Relaxed structures: ScMnFeB2

One point defect at a time was put into ScMnFeB2: B vacancy; Mn-on-Sc antisite; N interstitial. The perfect cell has 25 atoms. Its lattice was held, and the atoms relaxed.

ScMnFeB2 (I-4m2), spin-polarized, relaxed in r2SCAN:
{"group": "I-4m2", "cell": {"a": 3.398, "c": 9.149}, "sites": [["B", "4e", 0, 0, 0.3986], ["Fe", "2c", 0, 0.5, 0.25], ["Mn", "2d", 0, 0.5, 0.75], ["Sc", "2a", 0, 0, 0]]}

A neutral B vacancy in ScMnFeB2 (I-4m2), 25-atom cell, spin-polarized, relaxed in PBEsol:
24
Lattice="-1.6804 5.0411 4.5162 -5.0411 -1.6804 4.5162 1.6804 -5.0411 4.5162" pbc="T T T"
Sc -0.004 0.003 0.015
Fe 0.068 -1.662 2.272
Mn -1.697 0.055 2.28
Sc -1.68 -1.68 4.466
Sc -1.683 1.68 4.524
B 0.006 -3.366 5.414
B -3.366 0.005 5.414
B -3.361 3.361 5.785
Fe -1.723 -3.351 6.718
Mn -0.065 -1.717 6.738
Mn -3.296 -1.644 6.738
Fe -1.638 -0.009 6.718
Fe -5.041 0 6.764
Mn -3.344 1.625 6.796
B -1.693 -5.014 8.092
B -4.996 -1.673 8.084
B -5.086 1.673 8.084
B -1.668 1.653 8.092
Sc -3.357 -3.363 9.048
Sc -3.358 0.001 9.04
B -5.031 -1.678 9.924
B -5.051 1.678 9.924
Fe -3.429 -1.699 11.304
Mn -5.041 0 11.28

A neutral B vacancy in ScMnFeB2 (I-4m2), 25-atom cell, spin-polarized, relaxed in r2SCAN (doubtful):
24
Lattice="-1.6991 5.0973 4.5747 -5.0973 -1.6991 4.5747 1.6991 -5.0973 4.5747" pbc="T T T"
Fe 0.042 -1.7 2.295
Mn -1.708 0.046 2.308
Sc -1.699 -1.699 4.548
Sc 1.688 -5.093 4.586
Sc -1.702 1.698 4.579
B 0.007 -3.404 5.47
B -3.405 0.005 5.47
B -3.398 3.398 5.809
Fe -1.717 -3.4 6.814
Mn -3.389 -1.681 6.804
Mn -0.009 -1.717 6.804
Fe -1.682 0.002 6.814
Fe -5.097 0 6.86
Mn -3.389 1.654 6.883
B -1.711 -5.076 8.227
B -5.079 -1.688 8.217
B -5.116 1.688 8.217
B -1.688 1.678 8.227
Sc -3.387 -3.402 9.16
Sc -3.395 0.001 9.154
B -5.093 -1.69 10.04
B -5.102 1.69 10.04
Fe -3.44 -1.698 11.444
Mn -5.097 0 11.434

A neutral Mn-on-Sc antisite in ScMnFeB2 (I-4m2), 25-atom cell, spin-polarized, relaxed in PBEsol:
{"group": "I-4", "cell": {"a": 7.515, "c": 9.032}, "sites": [["B", "4e", 0, 0, 0.398], ["B", "8g", 0.0995, 0.2962, 0.8983], ["B", "8g", 0.1005, 0.2965, 0.1017], ["Fe", "2c", 0, 0.5, 0.25], ["Fe", "8g", 0.0998, 0.8012, 0.7506], ["Mn", "2a", 0, 0, 0], ["Mn", "2d", 0, 0.5, 0.75], ["Mn", "8g", 0.0991, 0.802, 0.2489], ["Sc", "8g", 0.0993, 0.3012, 0.5001]]}

A neutral Mn-on-Sc antisite in ScMnFeB2 (I-4m2), 25-atom cell, spin-polarized, relaxed in r2SCAN:
{"group": "I-4", "cell": {"a": 7.599, "c": 9.149}, "sites": [["B", "4e", 0, 0, 0.3999], ["B", "8g", 0.0995, 0.297, 0.8997], ["B", "8g", 0.1007, 0.2977, 0.101], ["Fe", "2c", 0, 0.5, 0.25], ["Fe", "8g", 0.0997, 0.8013, 0.7508], ["Mn", "2a", 0, 0, 0], ["Mn", "2d", 0, 0.5, 0.75], ["Mn", "8g", 0.099, 0.8026, 0.2487], ["Sc", "8g", 0.0989, 0.3009, 0.4999]]}

A neutral N interstitial in ScMnFeB2 (I-4m2), 25-atom cell, spin-polarized, relaxed in PBEsol:
{"group": "I-4", "cell": {"a": 7.515, "c": 9.032}, "sites": [["B", "4f", 0, 0.5, 0.0936], ["B", "8g", 0.103, 0.8047, 0.6495], ["B", "8g", 0.1037, 0.8046, 0.8505], ["Fe", "2a", 0, 0, 0], ["Fe", "8g", 0.1014, 0.2868, 0.5135], ["Mn", "2b", 0, 0, 0.5], ["Mn", "8g", 0.1032, 0.285, 0.9853], ["N", "2c", 0, 0.5, 0.25], ["Sc", "2d", 0, 0.5, 0.75], ["Sc", "8g", 0.0969, 0.7896, 0.2503]]}

A neutral N interstitial in ScMnFeB2 (I-4m2), 25-atom cell, spin-polarized, relaxed in r2SCAN (doubtful):
{"group": "I-4", "cell": {"a": 7.599, "c": 9.149}, "sites": [["B", "4f", 0, 0.5, 0.099], ["B", "8g", 0.1016, 0.8039, 0.8487], ["B", "8g", 0.1022, 0.804, 0.651], ["Fe", "2a", 0, 0, 0], ["Fe", "8g", 0.1012, 0.2925, 0.5111], ["Mn", "2b", 0, 0, 0.5], ["Mn", "8g", 0.1037, 0.289, 0.9875], ["N", "2c", 0, 0.5, 0.25], ["Sc", "2d", 0, 0.5, 0.75], ["Sc", "8g", 0.0971, 0.7939, 0.2511]]}
